Relaxed structures: TiNiSi

One point defect at a time was put into TiNiSi: Ti vacancy; Ni-on-Ti antisite; Si-on-Ni antisite. The perfect cell has 24 atoms. Its lattice was held, and the atoms relaxed.

A neutral Ti vacancy in TiNiSi (Pnma), 24-atom cell, relaxed in r2SCAN:
23
Lattice="-6.1267 3.6423 0 6.1267 3.6423 0 0 -3.6423 -6.9675" pbc="T T T"
Ni -2.182 0.911 -6.538
Ni 3.958 0.911 -6.537
Si -4.497 0.911 -6.102
Si 1.662 0.911 -6.122
Ti -0.156 -0.881 -5.726
Ti -0.156 2.702 -5.726
Ti -3.187 2.746 -4.737
Ti 2.939 2.717 -4.737
Si 4.724 0.911 -4.342
Si -1.416 0.911 -4.219
Ni 0.867 0.911 -3.903
Ni 0.913 4.553 -3.898
Ni -0.828 -0.947 -3.071
Ni -0.828 2.768 -3.071
Si -4.645 2.683 -2.613
Si 1.482 2.78 -2.613
Ti 3.189 0.911 -2.239
Ti 0.127 0.911 -1.298
Ti 0.089 4.553 -1.258
Si -1.726 2.68 -0.909
Si 4.401 2.783 -0.909
Ni 2.16 2.695 -0.411
Ni -3.967 2.769 -0.411

A neutral Ti vacancy in TiNiSi (Pnma), 24-atom cell, relaxed in PBEsol:
23
Lattice="-6.0909 3.6266 0 6.0909 3.6266 0 0 -3.6266 -6.951" pbc="T T T"
Ni -2.167 0.907 -6.529
Ni 3.934 0.907 -6.525
Si -4.477 0.907 -6.081
Si 1.644 0.907 -6.101
Ti -0.166 -0.874 -5.717
Ti -0.166 2.687 -5.717
Ti -3.172 2.737 -4.728
Ti 2.919 2.703 -4.728
Si 4.694 0.907 -4.339
Si -1.422 0.907 -4.204
Ni 0.867 0.907 -3.884
Ni 0.907 4.533 -3.887
Ni -0.819 -0.945 -3.066
Ni -0.819 2.758 -3.066
Si -4.601 2.664 -2.599
Si 1.49 2.776 -2.599
Ti 3.179 0.907 -2.236
Ti 0.139 0.907 -1.294
Ti 0.09 4.533 -1.25
Si -1.716 2.662 -0.919
Si 4.375 2.778 -0.919
Ni 2.143 2.685 -0.403
Ni -3.948 2.755 -0.403

A neutral Ti vacancy in TiNiSi (Pnma), 24-atom cell, relaxed in r2SCAN+rVV10:
23
Lattice="-6.112 3.6343 0 6.112 3.6343 0 0 -3.6343 -6.9532" pbc="T T T"
Ni -2.177 0.909 -6.526
Ni 3.948 0.909 -6.524
Si -4.488 0.909 -6.089
Si 1.656 0.909 -6.108
Ti -0.159 -0.877 -5.715
Ti -0.159 2.694 -5.715
Ti -3.18 2.74 -4.728
Ti 2.932 2.712 -4.728
Si 4.713 0.909 -4.335
Si -1.417 0.909 -4.205
Ni 0.866 0.909 -3.893
Ni 0.911 4.543 -3.891
Ni -0.823 -0.946 -3.065
Ni -0.823 2.763 -3.065
Si -4.628 2.673 -2.605
Si 1.484 2.778 -2.605
Ti 3.183 0.909 -2.235
Ti 0.13 0.909 -1.297
Ti 0.087 4.543 -1.254
Si -1.724 2.671 -0.911
Si 4.388 2.781 -0.911
Ni 2.154 2.69 -0.408
Ni -3.958 2.761 -0.408

A neutral Ni-on-Ti antisite in TiNiSi (Pnma), 24-atom cell, relaxed in r2SCAN:
24
Lattice="-6.1267 3.6423 0 6.1267 3.6423 0 0 -3.6423 -6.9675" pbc="T T T"
Ni -2.187 0.911 -6.527
Ni 3.941 0.911 -6.525
Si -4.486 0.911 -6.138
Si 1.648 0.911 -6.086
Ti -0.152 -0.9 -5.716
Ti -0.152 2.721 -5.716
Ti -3.189 2.737 -4.732
Ti 2.937 2.727 -4.732
Si 4.716 0.911 -4.328
Si -1.425 0.911 -4.235
Ni 0.86 0.911 -3.889
Ni 0.924 4.553 -3.908
Ni -0.832 -0.938 -3.056
Ni -0.832 2.759 -3.056
Si -4.657 2.696 -2.61
Si 1.47 2.768 -2.61
Ni -2.939 0.911 -2.374
Ti 3.195 0.911 -2.23
Ti 0.114 0.911 -1.293
Ti 0.116 4.553 -1.246
Si -1.704 2.692 -0.88
Si 4.423 2.771 -0.88
Ni -3.957 2.737 -0.421
Ni 2.17 2.727 -0.421

A neutral Ni-on-Ti antisite in TiNiSi (Pnma), 24-atom cell, relaxed in PBEsol:
24
Lattice="-6.0909 3.6266 0 6.0909 3.6266 0 0 -3.6266 -6.951" pbc="T T T"
Ni -2.171 0.907 -6.518
Ni 3.921 0.907 -6.515
Si -4.463 0.907 -6.117
Si 1.635 0.907 -6.065
Ti -0.158 -0.896 -5.708
Ti -0.158 2.709 -5.708
Ti -3.174 2.725 -4.718
Ti 2.917 2.715 -4.718
Si 4.686 0.907 -4.325
Si -1.42 0.907 -4.234
Ni 0.86 0.907 -3.875
Ni 0.92 4.533 -3.897
Ni -0.831 -0.934 -3.052
Ni -0.831 2.747 -3.052
Si -4.625 2.685 -2.601
Si 1.466 2.755 -2.601
Ni -2.916 0.907 -2.352
Ti 3.181 0.907 -2.228
Ti 0.118 0.907 -1.289
Ti 0.122 4.533 -1.239
Si -1.691 2.681 -0.886
Si 4.399 2.759 -0.886
Ni -3.938 2.724 -0.416
Ni 2.153 2.716 -0.416

A neutral Ni-on-Ti antisite in TiNiSi (Pnma), 24-atom cell, relaxed in r2SCAN+rVV10:
24
Lattice="-6.112 3.6343 0 6.112 3.6343 0 0 -3.6343 -6.9532" pbc="T T T"
Ni -2.182 0.909 -6.514
Ni 3.932 0.909 -6.512
Si -4.476 0.909 -6.125
Si 1.644 0.909 -6.072
Ti -0.153 -0.897 -5.706
Ti -0.153 2.714 -5.706
Ti -3.182 2.731 -4.722
Ti 2.93 2.721 -4.722
Si 4.705 0.909 -4.32
Si -1.423 0.909 -4.227
Ni 0.859 0.909 -3.881
Ni 0.922 4.543 -3.901
Ni -0.83 -0.936 -3.05
Ni -0.83 2.753 -3.05
Si -4.645 2.689 -2.604
Si 1.467 2.762 -2.604
Ni -2.931 0.909 -2.364
Ti 3.188 0.909 -2.226
Ti 0.115 0.909 -1.291
Ti 0.116 4.543 -1.242
Si -1.7 2.686 -0.88
Si 4.412 2.766 -0.88
Ni -3.948 2.73 -0.42
Ni 2.164 2.722 -0.42

A neutral Si-on-Ni antisite in TiNiSi (Pnma), 24-atom cell, relaxed in r2SCAN:
24
Lattice="-6.1267 3.6423 0 6.1267 3.6423 0 0 -3.6423 -6.9675" pbc="T T T"
Si -2.059 0.911 -6.458
Ni 3.929 0.911 -6.546
Si -4.53 0.911 -6.13
Si 1.668 0.911 -6.129
Ti -0.149 -0.875 -5.714
Ti -0.149 2.696 -5.714
Ti -3.185 2.68 -4.744
Ti 2.942 2.784 -4.744
Si 4.694 0.911 -4.357
Si -1.342 0.911 -4.183
Ni 0.924 0.911 -3.9
Ni 0.85 4.553 -3.927
Ni -0.863 -0.952 -3.058
Ni -0.863 2.773 -3.058
Si -4.713 2.714 -2.646
Si 1.414 2.75 -2.646
Ti -2.98 0.911 -2.22
Ti 3.204 0.911 -2.242
Ti 0.158 0.911 -1.283
Ti 0.055 4.553 -1.231
Si -1.663 2.677 -0.898
Si 4.464 2.786 -0.898
Ni -3.966 2.732 -0.442
Ni 2.16 2.731 -0.442

A neutral Si-on-Ni antisite in TiNiSi (Pnma), 24-atom cell, relaxed in PBEsol:
24
Lattice="-6.0909 3.6266 0 6.0909 3.6266 0 0 -3.6266 -6.951" pbc="T T T"
Ni 3.909 0.907 -6.533
Si -2.047 0.907 -6.446
Si -4.514 0.907 -6.111
Si 1.653 0.907 -6.108
Ti -0.152 -0.872 -5.7
Ti -0.152 2.685 -5.7
Ti -3.172 2.666 -4.732
Ti 2.919 2.774 -4.732
Si 4.659 0.907 -4.354
Si -1.338 0.907 -4.173
Ni 0.925 0.907 -3.89
Ni 0.848 4.533 -3.914
Ni -0.86 -0.952 -3.054
Ni -0.86 2.765 -3.054
Si -4.68 2.703 -2.634
Si 1.41 2.737 -2.634
Ti -2.957 0.907 -2.216
Ti 3.19 0.907 -2.242
Ti 0.163 0.907 -1.281
Ti 0.061 4.533 -1.226
Si -1.648 2.664 -0.903
Si 4.443 2.776 -0.903
Ni -3.945 2.72 -0.436
Ni 2.145 2.72 -0.436

A neutral Si-on-Ni antisite in TiNiSi (Pnma), 24-atom cell, relaxed in r2SCAN+rVV10:
24
Lattice="-6.112 3.6343 0 6.112 3.6343 0 0 -3.6343 -6.9532" pbc="T T T"
Ni 3.921 0.909 -6.533
Si -2.056 0.909 -6.447
Si -4.52 0.909 -6.116
Si 1.663 0.909 -6.115
Ti -0.149 -0.874 -5.702
Ti -0.149 2.692 -5.702
Ti -3.178 2.674 -4.734
Ti 2.934 2.777 -4.734
Si 4.681 0.909 -4.348
Si -1.34 0.909 -4.176
Ni 0.923 0.909 -3.893
Ni 0.848 4.543 -3.918
Ni -0.862 -0.95 -3.051
Ni -0.862 2.767 -3.051
Si -4.701 2.708 -2.64
Si 1.411 2.743 -2.64
Ti -2.972 0.909 -2.217
Ti 3.197 0.909 -2.237
Ti 0.159 0.909 -1.28
Ti 0.057 4.543 -1.229
Si -1.658 2.671 -0.897
Si 4.454 2.781 -0.897
Ni -3.957 2.726 -0.44
Ni 2.155 2.725 -0.44
